Relaxed structures from a DFT study of Li on Hf's site in HfO2 (Pca21)

They can include metastable forms and reference structures, such as a clean host or a free molecule. Learned potentials proposed many of the starting structures, and made any amorphous part.

A periodic cell (Hf31LiO64, charge -1), relaxed in DD-RSH-CAM:
96
Lattice="10.4923 0 0 5.2462 -10.0601 0 5.2462 0 -10.1175" pbc="T T T"
Hf 13.281 -6.119 -10.071
Hf 10.64 -3.839 -10.087
Hf 15.881 -3.81 -10.08
Hf 13.29 -1.13 -10.107
Hf 18.38 -6.144 -10.001
Li 10.629 -9.033 -9.783
O 14.517 -9.873 -8.886
O 11.854 -0.172 -8.881
O 19.691 -9.908 -8.836
O 11.888 -5.198 -8.825
O 17.108 -5.182 -8.797
O 14.51 -4.85 -8.831
O 9.241 -4.82 -8.841
O 6.671 -0.222 -8.802
O 16.474 -7.831 -8.377
O 8.607 -7.195 -8.368
O 13.826 -7.215 -8.353
O 11.198 -2.852 -8.322
O 5.945 -2.844 -8.294
O 8.583 -2.171 -8.307
O 13.83 -2.21 -8.318
O 11.224 -7.866 -8.025
Hf 12.885 -8.882 -7.581
Hf 18.225 -8.908 -7.649
Hf 10.3 -1.167 -7.607
Hf 5.074 -1.108 -7.631
Hf 10.313 -6.21 -7.544
Hf 15.544 -6.213 -7.549
Hf 7.696 -3.809 -7.54
Hf 12.932 -3.835 -7.545
O 14.342 -9.887 -6.352
O 11.726 -0.19 -6.377
O 9.09 -9.854 -6.317
O 6.415 -5.192 -6.296
O 11.682 -5.208 -6.272
O 9.036 -4.854 -6.289
O 14.294 -4.857 -6.297
O 6.454 -0.185 -6.294
O 7.161 -7.866 -5.881
O 15.017 -7.208 -5.799
O 12.39 -2.854 -5.77
O 7.155 -2.842 -5.763
O 4.524 -2.172 -5.804
O 9.784 -2.187 -5.802
O 9.777 -7.181 -5.728
O 12.464 -7.927 -5.642
Hf 15.924 -8.903 -5.118
Hf 8.052 -1.155 -5.055
Hf 13.302 -1.181 -5.079
Hf 10.673 -8.874 -5.049
Hf 8.02 -6.238 -5.034
Hf 13.29 -6.211 -4.992
Hf 5.398 -3.824 -5.049
Hf 10.647 -3.842 -5.005
O 11.897 -0.18 -3.867
O 9.269 -9.891 -3.793
O 14.546 -9.862 -3.839
O 6.671 -5.194 -3.771
O 9.285 -4.86 -3.766
O 14.554 -4.838 -3.766
O 6.656 -0.191 -3.785
O 11.924 -5.219 -3.74
O 6.039 -7.851 -3.426
O 8.577 -7.229 -3.251
O 5.955 -2.834 -3.261
O 3.324 -2.198 -3.274
O 8.605 -2.192 -3.301
O 11.192 -7.88 -3.224
O 13.909 -7.213 -3.186
O 11.215 -2.871 -3.209
Hf 7.651 -8.964 -2.573
Hf 5.197 -6.216 -2.575
Hf 12.955 -8.897 -2.536
Hf 10.287 -6.218 -2.515
Hf 12.949 -3.866 -2.478
Hf 7.696 -3.805 -2.507
Hf 5.061 -1.172 -2.518
Hf 10.321 -1.125 -2.48
O 14.191 -10.011 -1.381
O 1.337 -0.294 -1.361
O 9.063 -9.838 -1.26
O 6.445 -5.127 -1.257
O 6.385 -0.135 -1.27
O 11.632 -5.214 -1.212
O 3.824 -5.109 -1.228
O 9.052 -4.822 -1.236
O 6.935 -7.69 -0.881
O 5.506 -7.507 -0.843
O 4.483 -2.224 -0.776
O 12.493 -7.858 -0.724
O 9.687 -7.216 -0.734
O 1.944 -2.93 -0.663
O 7.131 -2.808 -0.735
O 9.787 -2.176 -0.722
Hf 10.634 -8.88 -0.005
Hf 2.724 -1.129 -0.006

A periodic cell (Hf31LiO64, charge -2, net moment 1 μB), relaxed in DD-RSH-CAM:
96
Lattice="10.4923 0 0 5.2462 -10.0601 0 5.2462 0 -10.1175" pbc="T T T"
Hf 15.895 -8.892 -10.115
Hf 13.26 -6.241 -10.099
Hf 18.483 -6.174 -10.064
Hf 10.645 -3.832 -10.1
Hf 15.886 -3.848 -10.079
Hf 13.309 -1.138 -10.108
Li 10.66 -8.829 -9.818
O 14.517 -9.878 -8.876
O 9.282 -4.852 -8.859
O 11.865 -0.194 -8.878
O 19.695 -9.9 -8.84
O 11.911 -5.207 -8.841
O 17.147 -5.208 -8.824
O 14.542 -4.862 -8.825
O 6.686 -0.248 -8.783
O 16.464 -7.879 -8.326
O 8.571 -7.172 -8.291
O 13.846 -7.227 -8.317
O 5.95 -2.859 -8.292
O 11.21 -2.857 -8.311
O 8.602 -2.195 -8.303
O 13.844 -2.211 -8.326
O 11.233 -7.857 -8.089
Hf 12.891 -8.893 -7.591
Hf 18.227 -8.907 -7.637
Hf 15.563 -6.218 -7.564
Hf 12.953 -3.854 -7.572
Hf 7.697 -3.833 -7.563
Hf 10.311 -1.169 -7.605
Hf 5.08 -1.108 -7.637
Hf 10.325 -6.213 -7.55
O 11.729 -0.186 -6.365
O 9.095 -9.853 -6.316
O 14.344 -9.883 -6.348
O 6.437 -5.196 -6.307
O 11.7 -5.209 -6.288
O 14.311 -4.853 -6.307
O 9.063 -4.838 -6.3
O 6.453 -0.182 -6.292
O 7.169 -7.874 -5.821
O 15.031 -7.195 -5.773
O 12.408 -2.85 -5.773
O 7.163 -2.844 -5.777
O 4.531 -2.163 -5.796
O 9.795 -2.172 -5.793
O 12.451 -7.919 -5.674
O 9.796 -7.177 -5.728
Hf 15.933 -8.897 -5.091
Hf 5.41 -3.818 -5.062
Hf 8.056 -1.16 -5.056
Hf 13.297 -1.158 -5.053
Hf 10.665 -8.881 -5.038
Hf 8.041 -6.222 -5.036
Hf 13.285 -6.208 -5.021
Hf 10.664 -3.835 -5.02
O 9.295 -9.9 -3.795
O 14.538 -9.859 -3.833
O 6.678 -5.187 -3.782
O 11.923 -5.204 -3.763
O 9.296 -4.851 -3.778
O 14.553 -4.845 -3.796
O 6.666 -0.193 -3.785
O 11.893 -0.148 -3.845
O 5.964 -7.843 -3.329
O 8.59 -7.215 -3.259
O 5.95 -2.844 -3.258
O 3.327 -2.188 -3.261
O 8.593 -2.201 -3.301
O 11.197 -7.889 -3.226
O 13.849 -7.189 -3.194
O 11.204 -2.851 -3.228
Hf 5.11 -6.184 -2.573
Hf 7.631 -8.877 -2.451
Hf 12.958 -8.908 -2.531
Hf 10.307 -6.214 -2.513
Hf 7.703 -3.824 -2.507
Hf 12.936 -3.842 -2.482
Hf 5.065 -1.164 -2.515
Hf 10.336 -1.122 -2.478
O 14.213 -10.014 -1.378
O 9.1 -9.842 -1.259
O 6.39 -5.194 -1.251
O 3.811 -4.896 -1.255
O 9.035 -4.866 -1.254
O 1.344 -0.333 -1.349
O 6.413 -0.146 -1.272
O 11.669 -5.211 -1.237
O 7.174 -7.8 -0.805
O 12.488 -7.883 -0.712
O 4.543 -7.286 -0.733
O 9.822 -7.186 -0.706
O 1.928 -2.912 -0.665
O 7.138 -2.834 -0.736
O 4.509 -2.178 -0.743
O 9.781 -2.207 -0.729
Hf 2.734 -1.131 -0.006

A periodic cell (Hf31LiO64, charge -3), relaxed in DD-RSH-CAM:
96
Lattice="10.4923 0 0 5.2462 -10.0601 0 5.2462 0 -10.1175" pbc="T T T"
Hf 18.582 -6.241 -10.111
Hf 15.916 -3.874 -10.092
Hf 10.645 -3.834 -10.109
Hf 13.307 -1.148 -10.105
Li 10.592 -8.662 -9.868
O 14.506 -9.883 -8.871
O 11.857 -0.204 -8.877
O 19.685 -9.901 -8.836
O 11.907 -5.207 -8.848
O 17.147 -5.225 -8.837
O 14.535 -4.855 -8.836
O 9.283 -4.843 -8.847
O 6.682 -0.253 -8.782
O 16.451 -7.902 -8.31
O 8.569 -7.184 -8.277
O 13.84 -7.224 -8.333
O 5.951 -2.864 -8.304
O 11.211 -2.86 -8.305
O 8.595 -2.204 -8.305
O 13.842 -2.211 -8.313
O 11.233 -7.858 -8.099
Hf 12.889 -8.894 -7.599
Hf 18.217 -8.917 -7.632
Hf 10.324 -6.215 -7.561
Hf 15.573 -6.217 -7.589
Hf 7.691 -3.859 -7.581
Hf 12.954 -3.862 -7.577
Hf 10.302 -1.174 -7.609
Hf 5.082 -1.114 -7.642
O 11.724 -0.195 -6.364
O 9.094 -9.862 -6.316
O 14.335 -9.893 -6.346
O 6.438 -5.211 -6.313
O 11.702 -5.209 -6.304
O 14.321 -4.856 -6.313
O 9.061 -4.843 -6.301
O 6.449 -0.186 -6.292
O 7.176 -7.886 -5.808
O 15.035 -7.209 -5.8
O 7.165 -2.853 -5.782
O 12.414 -2.859 -5.771
O 4.541 -2.178 -5.788
O 9.798 -2.178 -5.795
O 12.45 -7.918 -5.691
O 9.801 -7.182 -5.733
Hf 15.93 -8.9 -5.09
Hf 8.054 -1.173 -5.053
Hf 13.307 -1.169 -5.056
Hf 10.673 -8.878 -5.039
Hf 8.038 -6.221 -5.031
Hf 13.306 -6.215 -5.027
Hf 5.417 -3.851 -5.037
Hf 10.665 -3.846 -5.029
O 11.901 -0.161 -3.852
O 9.303 -9.905 -3.799
O 14.55 -9.872 -3.83
O 6.71 -5.173 -3.792
O 11.925 -5.209 -3.784
O 9.314 -4.86 -3.78
O 14.556 -4.871 -3.776
O 6.68 -0.188 -3.78
O 5.959 -7.862 -3.323
O 8.594 -7.221 -3.264
O 5.954 -2.837 -3.254
O 3.333 -2.187 -3.262
O 8.596 -2.208 -3.305
O 11.192 -7.896 -3.229
O 13.819 -7.211 -3.245
O 11.204 -2.854 -3.24
Hf 7.635 -8.882 -2.464
Hf 12.96 -8.903 -2.507
Hf 10.318 -6.219 -2.513
Hf 12.943 -3.851 -2.501
Hf 7.705 -3.839 -2.511
Hf 5.071 -1.163 -2.511
Hf 10.337 -1.134 -2.475
Hf 5.07 -6.269 -2.433
O 14.205 -10.036 -1.378
O 1.346 -0.332 -1.358
O 9.099 -9.837 -1.263
O 6.434 -5.163 -1.261
O 11.701 -5.225 -1.265
O 9.059 -4.863 -1.261
O 3.825 -4.796 -1.252
O 6.41 -0.165 -1.266
O 7.183 -7.8 -0.825
O 12.401 -7.907 -0.709
O 4.483 -7.151 -0.742
O 9.809 -7.179 -0.707
O 1.925 -2.901 -0.681
O 7.142 -2.831 -0.733
O 4.519 -2.155 -0.726
O 9.786 -2.22 -0.723
Hf 10.641 -8.888 -0.002
Hf 8.01 -6.234 0.001
Hf 2.729 -1.129 -0.008

A periodic cell (Hf31LiO64, charge +3), relaxed in DD-RSH-CAM:
96
Lattice="10.4923 0 0 5.2462 -10.0601 0 5.2462 0 -10.1175" pbc="T T T"
Hf 15.915 -8.874 -10.104
Hf 13.264 -6.112 -10.097
Hf 15.868 -3.829 -10.113
Hf 18.342 -6.161 -10.017
O 12.088 -0.03 -8.874
O 14.583 -9.881 -8.82
O 10.773 -9.314 -8.767
O 11.811 -5.241 -8.825
O 17.085 -5.185 -8.8
O 9.203 -4.822 -8.818
O 14.447 -4.779 -8.832
O 6.641 -0.125 -8.686
O 8.685 -7.308 -8.452
O 16.442 -7.768 -8.361
O 11.239 -2.79 -8.411
O 13.757 -7.163 -8.344
O 5.944 -2.861 -8.331
O 8.526 -2.123 -8.336
O 13.892 -2.017 -8.305
O 11.216 -8.166 -8.118
Hf 15.501 -6.148 -7.553
Hf 7.672 -3.807 -7.562
Hf 12.903 -3.812 -7.569
Hf 18.091 -8.759 -7.486
Hf 10.235 -6.153 -7.549
Hf 10.297 -1.219 -7.541
Hf 13.147 -8.796 -7.378
Hf 5.167 -1.338 -7.319
O 9.059 -9.914 -6.501
O 6.412 -5.201 -6.291
O 11.659 -5.17 -6.315
O 9.035 -4.897 -6.33
O 14.279 -4.837 -6.282
O 11.646 -0.146 -6.333
O 14.334 -9.951 -6.237
O 6.478 -0.135 -6.23
O 14.905 -7.302 -5.903
O 7.03 -2.767 -5.866
O 12.365 -7.814 -5.754
O 17.557 -7.839 -5.787
O 9.699 -7.247 -5.845
O 12.339 -2.803 -5.839
O 9.704 -2.261 -5.84
O 4.475 -2.207 -5.689
Hf 13.222 -1.154 -5.075
Hf 15.854 -8.901 -5.013
Hf 10.655 -8.847 -5.028
Hf 8.024 -6.219 -5.01
Hf 13.269 -6.181 -4.976
Hf 5.39 -3.896 -4.998
Hf 10.647 -3.854 -4.999
Hf 8.01 -1.202 -4.982
O 9.239 -9.884 -3.863
O 6.645 -5.217 -3.778
O 11.906 -5.209 -3.756
O 9.269 -4.881 -3.79
O 6.633 -0.19 -3.751
O 11.872 -0.19 -3.826
O 14.514 -9.899 -3.734
O 14.524 -4.849 -3.744
O 6.011 -7.883 -3.348
O 11.215 -7.873 -3.265
O 8.592 -7.25 -3.277
O 5.976 -2.843 -3.285
O 3.296 -2.178 -3.269
O 8.603 -2.219 -3.28
O 13.909 -7.253 -3.234
O 11.216 -2.865 -3.234
Hf 7.667 -8.956 -2.564
Hf 5.176 -6.228 -2.556
Hf 5.053 -1.176 -2.566
Hf 12.948 -8.918 -2.495
Hf 10.291 -6.236 -2.501
Hf 7.699 -3.853 -2.52
Hf 12.944 -3.859 -2.482
Hf 10.323 -1.184 -2.457
O 9.084 -9.856 -1.274
O 6.458 -5.13 -1.275
O 9.062 -4.839 -1.253
O 1.313 -0.28 -1.293
O 14.221 -9.967 -1.201
O 11.639 -5.217 -1.225
O 3.827 -5.125 -1.204
O 6.383 -0.196 -1.242
O 6.915 -7.684 -0.867
O 12.429 -7.84 -0.761
O 5.498 -7.409 -0.805
O 7.093 -2.858 -0.757
O 4.452 -2.255 -0.812
O 9.657 -7.241 -0.726
O 1.917 -2.913 -0.689
O 9.736 -2.205 -0.732
Li 5.277 -9.152 -0.535
Hf 2.814 -1.187 -0.079
Hf 5.36 -3.894 -0.006
Hf 7.948 -1.256 -0.033

A periodic cell (Hf31LiO64, charge +1, net moment 2 μB), relaxed in DD-RSH-CAM:
96
Lattice="10.4923 0 0 5.2462 -10.0601 0 5.2462 0 -10.1175" pbc="T T T"
Hf 15.918 -8.905 -10.111
Hf 10.659 -3.835 -10.104
Hf 15.897 -3.827 -10.083
Hf 13.296 -1.151 -10.089
Hf 7.986 -1.121 -10.102
Hf 18.409 -6.17 -10.005
Hf 13.284 -6.106 -10.037
O 10.812 -7.313 -9.536
O 11.879 -0.182 -8.855
O 14.557 -9.884 -8.85
O 19.7 -9.897 -8.81
O 11.878 -5.186 -8.775
O 17.112 -5.182 -8.797
O 14.525 -4.876 -8.817
O 9.226 -4.773 -8.842
O 6.663 -0.058 -8.786
O 16.442 -7.853 -8.34
O 13.706 -7.234 -8.297
O 11.195 -2.858 -8.321
O 5.957 -2.8 -8.315
O 13.832 -2.208 -8.307
O 8.559 -2.119 -8.262
O 8.562 -7.149 -8.238
Hf 18.212 -8.905 -7.602
Hf 7.656 -3.78 -7.563
Hf 10.35 -1.198 -7.579
Hf 5.067 -1.103 -7.606
Hf 13.077 -9.003 -7.529
Hf 15.542 -6.224 -7.523
Hf 10.214 -6.041 -7.513
Hf 12.942 -3.828 -7.525
O 9.1 -9.856 -6.296
O 14.37 -9.909 -6.301
O 6.4 -5.201 -6.299
O 11.646 -5.175 -6.252
O 14.268 -4.888 -6.288
O 9.044 -4.841 -6.318
O 6.477 -0.174 -6.292
O 11.728 -0.181 -6.345
O 12.325 -7.834 -5.936
O 9.777 -7.221 -5.854
O 7.138 -7.882 -5.784
O 14.982 -7.253 -5.772
O 7.152 -2.864 -5.75
O 12.393 -2.838 -5.768
O 4.528 -2.186 -5.815
O 9.792 -2.188 -5.775
Hf 13.314 -1.189 -5.059
Hf 10.668 -8.883 -5.04
Hf 15.942 -8.905 -5.038
Hf 8.042 -6.248 -5.04
Hf 13.249 -6.227 -5.018
Hf 5.394 -3.833 -5.046
Hf 10.668 -3.811 -4.958
Hf 8.055 -1.207 -5.014
O 9.303 -9.916 -3.781
O 14.546 -9.888 -3.801
O 6.669 -5.236 -3.772
O 9.289 -4.882 -3.777
O 14.554 -4.861 -3.789
O 6.675 -0.19 -3.78
O 11.911 -0.201 -3.839
O 11.942 -5.203 -3.736
O 11.265 -7.85 -3.305
O 8.648 -7.276 -3.328
O 3.353 -2.21 -3.269
O 8.612 -2.219 -3.272
O 6.005 -7.897 -3.221
O 13.896 -7.234 -3.212
O 5.969 -2.88 -3.244
O 11.227 -2.865 -3.185
Hf 7.74 -8.99 -2.582
Hf 5.143 -6.172 -2.612
Hf 12.978 -8.927 -2.509
Hf 10.325 -6.219 -2.518
Hf 12.965 -3.856 -2.456
Hf 7.714 -3.844 -2.504
Hf 5.09 -1.202 -2.499
Hf 10.346 -1.137 -2.464
O 14.265 -9.973 -1.318
O 9.124 -9.901 -1.26
O 1.328 -0.263 -1.316
O 6.444 -0.172 -1.258
O 6.446 -5.259 -1.223
O 11.668 -5.219 -1.213
O 3.837 -5.033 -1.246
O 9.077 -4.834 -1.237
O 7.54 -7.876 -0.803
O 12.456 -7.868 -0.716
O 9.755 -7.215 -0.724
O 1.942 -2.902 -0.655
O 7.144 -2.864 -0.727
O 4.49 -2.224 -0.744
O 9.795 -2.169 -0.7
O 4.711 -7.226 -0.368
Li 5.338 -9.459 -0.002

A periodic cell (Hf31LiO64, charge +3), relaxed in HSE06:
96
Lattice="10.4923 0 0 5.2462 -10.0601 0 5.2462 0 -10.1175" pbc="T T T"
Hf 15.919 -8.875 -10.112
Hf 13.264 -6.109 -10.107
Hf 18.359 -6.166 -10.026
O 12.078 -0.042 -8.867
O 14.575 -9.869 -8.823
O 10.759 -9.305 -8.772
O 11.808 -5.246 -8.829
O 17.087 -5.202 -8.807
O 9.205 -4.816 -8.822
O 14.443 -4.77 -8.837
O 6.637 -0.129 -8.701
O 8.695 -7.32 -8.455
O 16.431 -7.78 -8.351
O 11.231 -2.796 -8.406
O 13.75 -7.155 -8.338
O 5.934 -2.877 -8.324
O 8.515 -2.113 -8.325
O 13.884 -2.012 -8.294
O 11.208 -8.162 -8.117
Hf 10.243 -6.153 -7.558
Hf 15.501 -6.145 -7.563
Hf 7.674 -3.814 -7.571
Hf 12.903 -3.811 -7.577
Hf 10.299 -1.213 -7.552
Hf 18.089 -8.761 -7.49
Hf 13.144 -8.798 -7.388
Hf 5.162 -1.338 -7.325
O 9.065 -9.904 -6.503
O 6.426 -5.217 -6.298
O 11.675 -5.184 -6.319
O 9.052 -4.884 -6.334
O 14.291 -4.822 -6.287
O 11.654 -0.157 -6.332
O 14.339 -9.943 -6.24
O 6.486 -0.145 -6.238
O 14.918 -7.29 -5.894
O 7.05 -2.787 -5.853
O 17.57 -7.851 -5.777
O 9.714 -7.238 -5.839
O 12.355 -2.813 -5.829
O 9.719 -2.252 -5.834
O 12.377 -7.823 -5.742
O 4.488 -2.195 -5.676
Hf 13.224 -1.15 -5.079
Hf 10.658 -8.853 -5.037
Hf 15.855 -8.904 -5.019
Hf 8.031 -6.216 -5.02
Hf 13.275 -6.174 -4.982
Hf 5.398 -3.9 -5.006
Hf 10.654 -3.856 -5.006
Hf 8.015 -1.203 -4.989
O 9.229 -9.871 -3.864
O 6.641 -5.228 -3.785
O 11.899 -5.218 -3.756
O 9.262 -4.87 -3.794
O 6.625 -0.201 -3.757
O 11.862 -0.203 -3.823
O 14.509 -9.888 -3.734
O 14.518 -4.835 -3.744
O 5.997 -7.892 -3.34
O 11.202 -7.885 -3.255
O 8.578 -7.243 -3.268
O 5.964 -2.849 -3.273
O 3.284 -2.168 -3.258
O 8.594 -2.208 -3.268
O 13.894 -7.245 -3.225
O 11.205 -2.873 -3.223
Hf 7.657 -8.955 -2.565
Hf 5.167 -6.229 -2.56
Hf 5.045 -1.172 -2.571
Hf 12.944 -8.921 -2.501
Hf 10.287 -6.234 -2.51
Hf 7.696 -3.855 -2.531
Hf 12.942 -3.859 -2.483
Hf 10.318 -1.183 -2.461
O 9.083 -9.834 -1.271
O 6.464 -5.136 -1.282
O 9.07 -4.827 -1.259
O 1.308 -0.281 -1.289
O 14.215 -9.963 -1.197
O 11.65 -5.233 -1.23
O 3.834 -5.109 -1.206
O 6.384 -0.208 -1.242
O 12.44 -7.851 -0.752
O 6.896 -7.684 -0.85
O 5.472 -7.398 -0.789
O 4.46 -2.243 -0.802
O 9.662 -7.233 -0.718
O 1.927 -2.919 -0.674
O 7.104 -2.867 -0.75
O 9.751 -2.194 -0.715
Li 5.257 -9.156 -0.534
Hf 2.811 -1.177 -0.075
Hf 5.363 -3.893 -0.017
Hf 10.629 -3.837 -0.006
Hf 7.95 -1.258 -0.032

A periodic cell (Hf31LiO64, charge +3), relaxed in DD-RSH-CAM:
96
Lattice="10.4923 0 0 5.2462 -10.0601 0 5.2462 0 -10.1175" pbc="T T T"
Hf 13.239 -6.142 -10.097
Hf 18.364 -6.149 -10.028
O 14.592 -9.92 -8.88
O 12.029 -0.061 -8.901
O 11.796 -5.259 -8.827
O 17.052 -5.242 -8.834
O 9.22 -4.812 -8.838
O 14.42 -4.807 -8.839
O 6.752 -0.309 -8.777
O 5.96 -2.959 -8.355
O 11.307 -2.779 -8.431
O 16.318 -7.811 -8.343
O 13.637 -7.233 -8.341
O 8.54 -7.136 -8.316
O 8.64 -2.22 -8.327
O 13.968 -1.939 -8.31
O 9.911 -9.22 -8.049
O 10.863 -8.226 -7.961
Hf 12.995 -8.996 -7.567
Hf 17.958 -8.694 -7.594
Hf 7.69 -3.854 -7.597
Hf 12.904 -3.824 -7.592
Hf 10.33 -1.216 -7.572
Hf 10.231 -6.118 -7.503
Hf 15.462 -6.146 -7.532
Hf 5.332 -1.362 -7.454
O 9.338 -9.531 -6.77
O 14.35 -9.897 -6.323
O 6.405 -5.177 -6.317
O 11.676 -5.159 -6.329
O 9.038 -4.847 -6.311
O 14.278 -4.805 -6.298
O 11.754 -0.158 -6.346
O 6.509 -0.141 -6.234
O 7.023 -2.719 -5.938
O 12.428 -7.839 -5.791
O 17.596 -7.847 -5.817
O 14.995 -7.191 -5.795
O 12.345 -2.857 -5.847
O 9.76 -2.203 -5.808
O 9.783 -7.126 -5.694
O 4.46 -2.094 -5.736
Hf 15.874 -8.892 -5.053
Hf 10.773 -8.775 -4.983
Hf 8.015 -6.221 -5.008
Hf 13.287 -6.197 -4.996
Hf 10.638 -3.858 -4.996
Hf 5.385 -3.834 -5.037
Hf 8.044 -1.174 -5.015
Hf 13.164 -1.318 -4.921
O 9.228 -9.896 -4.006
O 14.527 -9.873 -3.756
O 6.639 -5.183 -3.802
O 11.892 -5.22 -3.769
O 9.254 -4.857 -3.778
O 14.526 -4.823 -3.764
O 6.673 -0.157 -3.757
O 11.844 -0.181 -3.824
O 6.029 -7.859 -3.392
O 8.574 -7.239 -3.252
O 5.984 -2.81 -3.317
O 11.257 -2.833 -3.27
O 8.604 -2.21 -3.301
O 11.239 -7.882 -3.194
O 13.894 -7.228 -3.194
O 3.308 -2.204 -3.227
Hf 7.648 -8.955 -2.583
Hf 5.174 -6.225 -2.58
Hf 5.077 -1.153 -2.579
Hf 13.004 -8.922 -2.456
Hf 10.265 -6.231 -2.514
Hf 12.944 -3.916 -2.469
Hf 7.701 -3.844 -2.534
Hf 10.318 -1.166 -2.455
O 9.096 -9.846 -1.33
O 11.652 -5.25 -1.254
O 6.455 -5.154 -1.282
O 9.06 -4.857 -1.26
O 1.349 -0.316 -1.339
O 6.41 -0.201 -1.269
O 14.259 -9.988 -1.175
O 3.838 -5.104 -1.222
O 6.888 -7.734 -0.853
O 5.457 -7.496 -0.836
O 7.126 -2.873 -0.764
O 4.505 -2.242 -0.829
O 9.755 -2.24 -0.755
O 12.471 -7.877 -0.677
O 9.657 -7.24 -0.721
O 1.932 -2.96 -0.673
Li 5.569 -9.265 -0.196
Hf 10.637 -8.903 -0.046
Hf 5.365 -3.875 -0.019
Hf 10.623 -3.877 -0.028
Hf 7.974 -1.271 -0.028
Hf 2.788 -1.193 -0.038
